Relaxed structures: Bi2MoO6

In Bi2MoO6, one Bi atom in 8 was replaced by P, Ti or Sb. All runs used one cell of 36 atoms, in which the atoms and the lattice relaxed.

Bi2MoO6 (P42/mnm), relaxed in HISS:
{"group": "P4_2/mnm", "cell": {"a": 4.948, "c": 10.549}, "sites": [["Bi", "4e", 0, 0, 0.3434], ["Mo", "2a", 0, 0, 0], ["O", "4g", 0.2115, 0.2115, 0.5], ["O", "8j", 0.1805, 0.1805, 0.1288]]}

Bi2MoO6 (P42/mnm), relaxed in HSE06:
{"group": "P4_2/mnm", "cell": {"a": 5.024, "c": 10.245}, "sites": [["Bi", "4e", 0, 0, 0.3363], ["Mo", "2a", 0, 0, 0], ["O", "4g", 0.2254, 0.2254, 0.5], ["O", "8j", 0.1804, 0.1804, 0.1369]]}

P substituting for Bi in Bi2MoO6 (P42/mnm), 1 in 8, relaxed in r2SCAN (doubtful: the cell's symmetry or starting geometry may have kept it from a lower structure):
36
Lattice="-4.9735 4.9735 0 -4.9816 -4.9816 0 -4.9775 -0.0041 10.6234" pbc="T T T"
O -6.325 -1.351 0.091
Mo -4.978 -0.004 0.118
O -3.63 1.343 0.091
O -5.912 -4.051 1.146
O -9.024 -0.939 1.146
O -4.064 -0.917 1.481
O -5.891 0.909 1.481
Bi -7.468 -2.495 1.615
Bi -7.464 2.483 1.669
Bi -4.978 -0.004 3.681
O -8.365 -3.391 3.851
O -6.572 -1.598 3.851
O -8.418 1.529 4.083
O -6.511 3.436 4.083
P -9.955 -0.008 4.167
O -9.049 -0.914 5.148
O -10.861 0.898 5.148
Mo -7.468 -2.495 5.203
O -3.883 -1.098 5.308
O -6.072 1.09 5.308
Mo -7.464 2.483 5.277
O -8.361 -3.387 6.556
O -6.576 -1.603 6.556
O -11.544 -1.598 6.905
O -8.366 1.581 6.905
Bi -4.978 -0.004 7.074
Bi -9.955 -0.008 7.335
Bi -7.464 2.483 8.742
Bi -7.468 -2.495 8.944
O -5.862 0.88 9.04
O -9.067 4.085 9.04
O -9.051 -0.912 9.209
O -10.859 0.896 9.209
O -8.492 -3.519 10.595
O -6.444 -1.471 10.595
Mo -4.978 -0.004 10.571

P substituting for Bi in Bi2MoO6 (P42/mnm), 1 in 8, relaxed in PBEsol (doubtful: the cell's symmetry or starting geometry may have kept it from a lower structure):
36
Lattice="-4.9724 4.9724 0 -4.9714 -4.9714 0 -4.9719 0.0005 10.4747" pbc="T T T"
O -6.319 -1.347 0.065
Mo -4.972 0.001 0.1
O -3.625 1.348 0.065
O -5.898 -4.045 1.202
O -9.017 -0.925 1.202
O -4.064 -0.907 1.495
O -5.88 0.908 1.495
Bi -7.458 -2.485 1.627
Bi -7.458 2.487 1.719
Bi -4.972 0.001 3.586
O -8.351 -3.378 3.768
O -6.565 -1.592 3.768
O -8.415 1.53 3.957
O -6.502 3.443 3.957
P -9.944 0.001 4.055
Mo -7.458 -2.485 5.131
O -9.03 -0.913 5.061
O -10.858 0.915 5.061
O -3.863 -1.108 5.228
O -6.08 1.109 5.228
Mo -7.458 2.487 5.2
O -8.346 -3.374 6.488
O -6.569 -1.596 6.488
O -11.526 -1.582 6.777
O -8.361 1.584 6.777
Bi -4.972 0.001 6.988
Bi -9.944 0.001 7.187
Bi -7.458 2.487 8.651
Bi -7.458 -2.485 8.825
O -5.859 0.887 8.926
O -9.057 4.086 8.926
O -9.039 -0.904 9.075
O -10.849 0.906 9.075
O -8.498 -3.525 10.465
O -6.417 -1.445 10.465
Mo -4.972 0.001 10.463

P substituting for Bi in Bi2MoO6 (P42/mnm), 1 in 8, relaxed in r2SCAN+rVV10 (doubtful: the cell's symmetry or starting geometry may have kept it from a lower structure):
36
Lattice="-4.9522 4.9522 0 -4.953 -4.953 0 -4.9526 -0.0004 10.5665" pbc="T T T"
O -6.3 -1.348 0.074
Mo -4.953 0 0.105
O -3.605 1.347 0.074
O -5.877 -4.029 1.184
O -8.981 -0.925 1.184
O -4.044 -0.909 1.48
O -5.861 0.908 1.48
Bi -7.429 -2.477 1.63
Bi -7.429 2.476 1.697
Bi -4.953 0 3.642
O -8.322 -3.37 3.815
O -6.536 -1.584 3.815
O -8.383 1.522 4.032
O -6.475 3.43 4.032
P -9.905 -0.001 4.113
O -8.999 -0.907 5.108
O -10.811 0.905 5.108
Mo -7.429 -2.477 5.174
Mo -7.429 2.476 5.25
O -3.862 -1.091 5.278
O -6.043 1.09 5.278
O -8.319 -3.366 6.526
O -6.54 -1.587 6.526
O -11.483 -1.578 6.849
O -8.328 1.577 6.849
Bi -4.953 0 7.047
Bi -9.905 -0.001 7.269
Bi -7.429 2.476 8.716
Bi -7.429 -2.477 8.901
O -5.836 0.883 9.007
O -9.021 4.068 9.007
O -9.004 -0.902 9.152
O -10.807 0.901 9.152
O -8.451 -3.499 10.55
O -6.407 -1.455 10.55
Mo -4.953 0 10.541

P substituting for Bi in Bi2MoO6 (P42/mnm), 1 in 8, relaxed in HISS (doubtful: the cell's symmetry or starting geometry may have kept it from a lower structure):
36
Lattice="-4.9343 4.9343 0 -4.948 -4.948 0 -4.9411 -0.0069 10.7014" pbc="T T T"
O -6.276 -1.341 0.107
Mo -4.941 -0.007 0.125
O -3.607 1.328 0.107
O -5.87 -4.026 1.064
O -8.96 -0.936 1.064
O -4.027 -0.921 1.399
O -5.855 0.907 1.399
Bi -7.415 -2.481 1.563
Bi -7.408 2.46 1.59
Bi -4.941 -0.007 3.793
O -8.305 -3.37 3.941
O -6.526 -1.591 3.941
O -8.349 1.519 4.221
O -6.467 3.401 4.221
P -9.882 -0.014 4.256
O -8.983 -0.913 5.206
O -10.781 0.885 5.206
Mo -7.415 -2.481 5.254
Mo -7.408 2.46 5.344
O -3.875 -1.073 5.36
O -6.007 1.059 5.36
O -8.297 -3.363 6.589
O -6.533 -1.599 6.589
O -11.473 -1.604 6.989
O -8.292 1.577 6.989
Bi -4.941 -0.007 7.121
Bi -9.882 -0.014 7.43
Bi -7.408 2.46 8.777
Bi -7.415 -2.481 8.999
O -5.812 0.864 9.099
O -9.005 4.057 9.099
O -8.991 -0.905 9.266
O -10.773 0.877 9.266
O -8.417 -3.483 10.647
O -6.413 -1.479 10.647
Mo -4.941 -0.007 10.602

P substituting for Bi in Bi2MoO6 (P42/mnm), 1 in 8, relaxed in HSE06 (doubtful: the cell's symmetry or starting geometry may have kept it from a lower structure):
36
Lattice="-4.9692 4.9692 0 -4.9864 -4.9864 0 -4.9778 -0.0086 10.6566" pbc="T T T"
O -6.315 -1.345 0.113
Mo -4.978 -0.009 0.137
O -3.641 1.328 0.113
O -5.914 -4.058 1.086
O -9.027 -0.945 1.086
O -4.062 -0.924 1.446
O -5.894 0.907 1.446
Bi -7.471 -2.502 1.582
Bi -7.462 2.476 1.614
Bi -4.978 -0.009 3.745
O -8.365 -3.396 3.891
O -6.577 -1.608 3.891
P -9.956 -0.017 4.22
O -8.408 1.53 4.155
O -6.517 3.422 4.155
Mo -7.471 -2.502 5.223
O -9.051 -0.921 5.179
O -10.86 0.887 5.179
O -3.891 -1.096 5.33
O -6.065 1.078 5.33
Mo -7.462 2.476 5.302
O -8.359 -3.39 6.56
O -6.583 -1.613 6.56
O -11.553 -1.615 6.952
O -8.358 1.581 6.952
Bi -4.978 -0.009 7.093
Bi -9.956 -0.017 7.396
Bi -7.462 2.476 8.741
Bi -7.471 -2.502 8.965
O -5.855 0.869 9.054
O -9.07 4.083 9.054
O -9.055 -0.918 9.239
O -10.856 0.884 9.239
O -8.489 -3.52 10.61
O -6.453 -1.484 10.61
Mo -4.978 -0.009 10.57

Ti substituting for Bi in Bi2MoO6 (P42/mnm), 1 in 8, spin-polarized, relaxed in r2SCAN:
36
Lattice="-4.9736 4.9736 0 -4.9738 -4.9738 0 -4.9737 -0.0001 10.2038" pbc="T T T"
O -8.574 1.373 0.136
O -6.347 3.6 0.136
Mo -9.947 0 0.16
O -4.062 -0.912 1.337
O -5.886 0.912 1.337
Bi -7.461 -2.487 1.702
Bi -7.461 2.487 1.733
O -5.819 -4.128 1.875
O -9.102 -0.846 1.875
Bi -4.974 0 3.276
Ti -9.947 0 3.422
O -6.548 -1.575 3.591
O -3.399 1.574 3.591
O -8.475 1.472 3.75
O -6.446 3.501 3.75
O -8.896 -1.052 4.814
O -10.999 1.051 4.814
Mo -7.461 -2.487 4.987
O -3.901 -1.073 5.09
O -6.047 1.073 5.09
Mo -7.461 2.487 5.061
O -8.353 -3.379 6.431
O -6.568 -1.595 6.431
O -8.355 1.593 6.495
O -6.566 3.381 6.495
Bi -9.947 0 6.588
Bi -4.974 0 6.651
Bi -7.461 -2.487 8.522
Bi -7.461 2.487 8.524
O -9.042 -0.906 8.675
O -10.853 0.905 8.675
O -5.91 0.937 9.131
O -9.011 4.037 9.131
O -11.306 -1.359 10.147
Mo -9.947 0 10.099
O -8.589 1.358 10.147

Ti substituting for Bi in Bi2MoO6 (P42/mnm), 1 in 8, spin-polarized, relaxed in PBEsol:
36
Lattice="-4.9697 4.9697 0 -4.9757 -4.9757 0 -4.9727 -0.003 10.1152" pbc="T T T"
Mo -9.945 -0.006 0.147
O -8.58 1.359 0.13
O -6.335 3.604 0.13
O -4.06 -0.915 1.341
O -5.885 0.909 1.341
Bi -7.461 -2.491 1.668
Bi -7.458 2.482 1.732
O -5.82 -4.132 1.835
O -9.101 -0.85 1.835
Bi -4.973 -0.003 3.278
Ti -9.945 -0.006 3.393
O -6.546 -1.577 3.564
O -3.399 1.571 3.564
O -8.475 1.465 3.713
O -6.44 3.499 3.713
O -8.889 -1.062 4.757
O -11.002 1.05 4.757
Mo -7.461 -2.491 4.943
Mo -7.458 2.482 5.019
O -3.89 -1.086 5.059
O -6.056 1.08 5.059
O -8.353 -3.384 6.393
O -6.568 -1.598 6.393
O -8.353 1.586 6.459
O -6.562 3.378 6.459
Bi -9.945 -0.006 6.556
Bi -4.973 -0.003 6.655
Bi -7.461 -2.491 8.443
Bi -7.458 2.482 8.43
O -9.044 -0.908 8.587
O -10.847 0.896 8.587
O -5.898 0.923 8.98
O -9.017 4.041 8.98
Mo -9.945 -0.006 10.026
O -11.303 -1.363 10.074
O -8.588 1.351 10.074

Ti substituting for Bi in Bi2MoO6 (P42/mnm), 1 in 8, spin-polarized, relaxed in r2SCAN+rVV10:
36
Lattice="-4.9536 4.9536 0 -4.955 -4.955 0 -4.9543 -0.0007 10.1763" pbc="T T T"
O -8.54 1.367 0.137
O -6.322 3.585 0.137
Mo -9.909 -0.001 0.16
O -4.044 -0.911 1.331
O -5.865 0.91 1.331
Bi -7.432 -2.478 1.693
Bi -7.431 2.476 1.737
O -5.799 -4.111 1.864
O -9.064 -0.846 1.864
Bi -4.954 -0.001 3.283
Ti -9.909 -0.001 3.415
O -6.52 -1.567 3.581
O -3.388 1.565 3.581
O -8.448 1.459 3.735
O -6.414 3.493 3.735
O -8.856 -1.054 4.799
O -10.961 1.051 4.799
Mo -7.432 -2.478 4.975
Mo -7.431 2.476 5.048
O -3.888 -1.067 5.079
O -6.02 1.065 5.079
O -8.323 -3.369 6.424
O -6.541 -1.587 6.424
O -8.324 1.583 6.482
O -6.538 3.369 6.482
Bi -9.909 -0.001 6.588
Bi -4.954 -0.001 6.661
Bi -7.432 -2.478 8.494
Bi -7.431 2.476 8.491
O -9.008 -0.902 8.637
O -10.81 0.9 8.637
O -5.885 0.931 9.087
O -8.977 4.022 9.087
O -11.265 -1.358 10.119
Mo -9.909 -0.001 10.078
O -8.552 1.355 10.119

Ti substituting for Bi in Bi2MoO6 (P42/mnm), 1 in 8, spin-polarized, relaxed in HISS:
36
Lattice="-4.9337 4.9337 0 -4.9394 -4.9394 0 -4.9366 -0.0029 10.2587" pbc="T T T"
Mo -9.873 -0.006 0.248
O -8.479 1.388 0.163
O -6.328 3.54 0.163
O -4.023 -0.917 1.224
O -5.85 0.911 1.224
Bi -7.406 -2.473 1.845
Bi -7.403 2.464 1.849
O -5.764 -4.115 1.906
O -9.049 -0.83 1.906
Bi -4.937 -0.003 3.395
O -6.492 -1.559 3.504
Ti -9.873 -0.006 3.477
O -3.381 1.553 3.504
O -8.456 1.412 3.753
O -6.351 3.516 3.753
O -8.729 -1.15 4.764
O -11.017 1.138 4.764
Mo -7.406 -2.473 5.066
O -3.929 -1.01 5.111
O -5.944 1.005 5.111
Mo -7.403 2.464 5.149
O -8.311 -3.377 6.342
O -6.502 -1.568 6.342
O -8.297 1.57 6.496
O -6.509 3.358 6.496
Bi -4.937 -0.003 6.662
Bi -9.873 -0.006 6.817
O -8.97 -0.909 8.604
O -10.777 0.898 8.604
Bi -7.403 2.464 8.641
Bi -7.406 -2.473 8.758
O -5.878 0.938 9.359
O -8.929 3.99 9.359
O -11.171 -1.303 10.041
O -8.576 1.292 10.041
Mo -9.873 -0.006 10.214

Ti substituting for Bi in Bi2MoO6 (P42/mnm), 1 in 8, spin-polarized, relaxed in HSE06:
36
Lattice="-4.9592 4.9592 0 -4.9693 -4.9693 0 -4.9643 -0.0051 10.2489" pbc="T T T"
Mo -9.929 -0.01 0.234
O -8.531 1.387 0.156
O -6.356 3.562 0.156
O -4.049 -0.921 1.261
O -5.88 0.911 1.261
Bi -7.449 -2.49 1.802
O -5.799 -4.14 1.896
O -9.099 -0.84 1.896
Bi -7.444 2.475 1.851
Bi -4.964 -0.005 3.379
O -6.534 -1.575 3.506
Ti -9.929 -0.01 3.485
O -3.395 1.565 3.506
O -8.488 1.43 3.755
O -6.399 3.519 3.755
O -8.808 -1.131 4.764
O -11.049 1.111 4.764
Mo -7.449 -2.49 5.034
O -3.941 -1.028 5.103
O -5.987 1.018 5.103
Mo -7.444 2.475 5.134
O -8.356 -3.397 6.325
O -6.542 -1.583 6.325
O -8.342 1.576 6.511
O -6.546 3.373 6.511
Bi -4.964 -0.005 6.663
Bi -9.929 -0.01 6.794
O -9.02 -0.919 8.623
O -10.837 0.899 8.623
Bi -7.444 2.475 8.605
Bi -7.449 -2.49 8.742
O -5.906 0.937 9.309
O -8.981 4.012 9.309
O -11.239 -1.321 10.065
O -8.618 1.301 10.065
Mo -9.929 -0.01 10.209

Sb substituting for Bi in Bi2MoO6 (P42/mnm), 1 in 8, relaxed in r2SCAN (doubtful):
36
Lattice="-5.0064 5.0064 0 -4.9854 -4.9854 0 -4.9959 0.0105 10.4438" pbc="T T T"
O -6.374 -1.367 0.028
Mo -9.992 0.021 0.006
O -3.618 1.388 0.028
Mo -4.996 0.011 0.057
O -5.913 -4.058 1.249
O -9.065 -0.906 1.249
O -4.084 -0.902 1.437
O -5.908 0.923 1.437
Bi -7.489 -2.482 1.682
Bi -7.499 2.514 1.749
Bi -4.996 0.011 3.584
O -8.388 -3.382 3.792
O -6.589 -1.583 3.792
Sb -9.992 0.021 3.756
O -8.439 1.574 3.85
O -6.559 3.454 3.85
Mo -7.489 -2.482 5.201
O -3.858 -1.127 5.185
O -8.945 -1.026 5.17
O -11.039 1.068 5.17
O -6.134 1.148 5.185
Mo -7.499 2.514 5.245
O -8.387 -3.381 6.566
O -6.59 -1.584 6.566
O -11.582 -1.569 6.699
O -8.402 1.611 6.699
Bi -4.996 0.011 7.002
Bi -9.992 0.021 7.061
Bi -7.499 2.514 8.713
Bi -7.489 -2.482 8.803
O -5.893 0.908 8.904
O -9.105 4.12 8.904
O -9.086 -0.885 9.032
O -10.898 0.927 9.032
O -8.563 -3.557 10.431
O -6.414 -1.407 10.431

Sb substituting for Bi in Bi2MoO6 (P42/mnm), 1 in 8, relaxed in PBEsol (doubtful: the cell's symmetry or starting geometry may have kept it from a lower structure):
36
Lattice="-5.013 5.013 0 -5.0012 -5.0012 0 -5.0071 0.0059 10.2626" pbc="T T T"
O -6.379 -1.366 0.006
Mo -5.007 0.006 0.037
O -3.635 1.378 0.006
Mo -10.014 0.012 0.055
O -5.91 -4.092 1.384
O -9.105 -0.897 1.384
O -4.098 -0.903 1.431
O -5.916 0.915 1.431
Bi -7.508 -2.495 1.695
Bi -7.514 2.512 1.752
Bi -5.007 0.006 3.483
Sb -10.014 0.012 3.583
O -6.604 -1.591 3.691
O -8.455 1.571 3.706
O -3.41 1.603 3.691
O -6.572 3.454 3.706
Mo -7.508 -2.495 5.112
O -8.933 -1.069 5.056
O -3.857 -1.145 5.094
O -11.095 1.093 5.056
O -6.158 1.156 5.094
Mo -7.514 2.512 5.153
O -8.408 -3.395 6.497
O -6.608 -1.595 6.497
O -11.607 -1.581 6.566
O -8.421 1.605 6.566
Bi -10.014 0.012 6.891
Bi -5.007 0.006 6.901
Bi -7.508 -2.495 8.621
Bi -7.514 2.512 8.578
O -9.106 -0.896 8.838
O -10.922 0.92 8.838
O -5.912 0.911 8.783
O -9.115 4.114 8.783
O -8.625 -3.612 10.252
O -6.39 -1.377 10.252

Sb substituting for Bi in Bi2MoO6 (P42/mnm), 1 in 8, relaxed in r2SCAN+rVV10 (doubtful: the cell's symmetry or starting geometry may have kept it from a lower structure):
36
Lattice="-4.9858 4.9858 0 -4.966 -4.966 0 -4.9759 0.0099 10.4081" pbc="T T T"
O -6.351 -1.365 0.023
Mo -9.952 0.02 0.018
O -3.601 1.385 0.023
Mo -4.976 0.01 0.051
O -5.887 -4.045 1.279
O -9.031 -0.901 1.279
O -4.067 -0.899 1.436
O -5.885 0.919 1.436
Bi -7.459 -2.473 1.693
Bi -7.469 2.503 1.753
Bi -4.976 0.01 3.558
Sb -9.952 0.02 3.719
O -8.357 -3.371 3.772
O -6.561 -1.575 3.772
O -8.408 1.564 3.818
O -6.53 3.442 3.818
O -8.906 -1.026 5.145
O -10.998 1.066 5.145
Mo -7.459 -2.473 5.185
O -3.844 -1.122 5.166
O -6.108 1.142 5.166
Mo -7.469 2.503 5.228
O -8.355 -3.369 6.556
O -6.563 -1.577 6.556
O -11.533 -1.562 6.67
O -8.37 1.601 6.67
Bi -9.952 0.02 7.027
Bi -4.976 0.01 6.984
Bi -7.469 2.503 8.691
Bi -7.459 -2.473 8.764
O -5.872 0.906 8.881
O -9.065 4.099 8.881
O -9.048 -0.884 8.992
O -10.855 0.923 8.992
O -8.535 -3.549 10.396
O -6.383 -1.397 10.396

Sb substituting for Bi in Bi2MoO6 (P42/mnm), 1 in 8, relaxed in HISS (doubtful: the cell's symmetry or starting geometry may have kept it from a lower structure):
36
Lattice="-4.9606 4.9606 0 -4.9466 -4.9466 0 -4.9536 0.007 10.5912" pbc="T T T"
O -6.323 -1.362 0.057
Mo -4.954 0.007 0.052
O -3.584 1.376 0.057
O -5.868 -4.025 1.12
O -8.986 -0.907 1.12
O -4.043 -0.904 1.348
O -5.865 0.918 1.348
Bi -7.427 -2.466 1.557
Bi -7.434 2.487 1.561
Bi -4.954 0.007 3.735
Sb -9.907 0.014 3.92
O -8.324 -3.363 3.973
O -6.53 -1.57 3.973
O -8.376 1.545 4.102
O -6.491 3.43 4.102
Mo -7.427 -2.466 5.289
O -3.852 -1.095 5.275
O -8.882 -1.011 5.28
O -10.933 1.039 5.28
O -6.055 1.109 5.275
Mo -7.434 2.487 5.31
O -8.311 -3.351 6.674
O -6.543 -1.582 6.674
O -11.501 -1.58 6.849
O -8.314 1.608 6.849
Bi -4.954 0.007 7.089
Bi -9.907 0.014 7.202
Bi -7.434 2.487 8.737
Bi -7.427 -2.466 8.85
O -5.831 0.884 9.016
O -9.037 4.091 9.016
O -9.016 -0.877 9.16
O -10.799 0.905 9.16
Mo -4.954 0.007 10.529
O -8.459 -3.499 10.55
O -6.395 -1.434 10.55

Sb substituting for Bi in Bi2MoO6 (P42/mnm), 1 in 8, relaxed in HSE06 (doubtful: the cell's symmetry or starting geometry may have kept it from a lower structure):
36
Lattice="-5.0013 5.0013 0 -4.991 -4.991 0 -4.9962 0.0051 10.4886" pbc="T T T"
O -6.353 -1.352 0.084
Mo -4.996 0.005 0.071
O -3.64 1.362 0.084
O -5.917 -4.065 1.147
O -9.066 -0.916 1.147
O -4.083 -0.908 1.435
O -5.909 0.918 1.435
Bi -7.492 -2.49 1.592
Bi -7.497 2.506 1.6
Bi -4.996 0.005 3.617
Sb -9.992 0.01 3.841
O -8.392 -3.39 3.869
O -6.592 -1.59 3.869
O -8.445 1.557 3.997
O -6.548 3.454 3.997
Mo -7.492 -2.49 5.218
O -3.859 -1.132 5.215
O -8.955 -1.027 5.218
O -11.03 1.048 5.218
O -6.133 1.142 5.215
Mo -7.497 2.506 5.236
O -8.384 -3.382 6.594
O -6.6 -1.598 6.594
O -11.595 -1.592 6.797
O -8.39 1.613 6.797
Bi -4.996 0.005 7.001
Bi -9.992 0.01 7.129
Bi -7.497 2.506 8.645
Bi -7.492 -2.49 8.777
O -5.881 0.89 8.914
O -9.113 4.122 8.914
O -9.089 -0.893 9.092
O -10.895 0.913 9.092
Mo -4.996 0.005 10.437
O -8.544 -3.542 10.454
O -6.44 -1.438 10.454
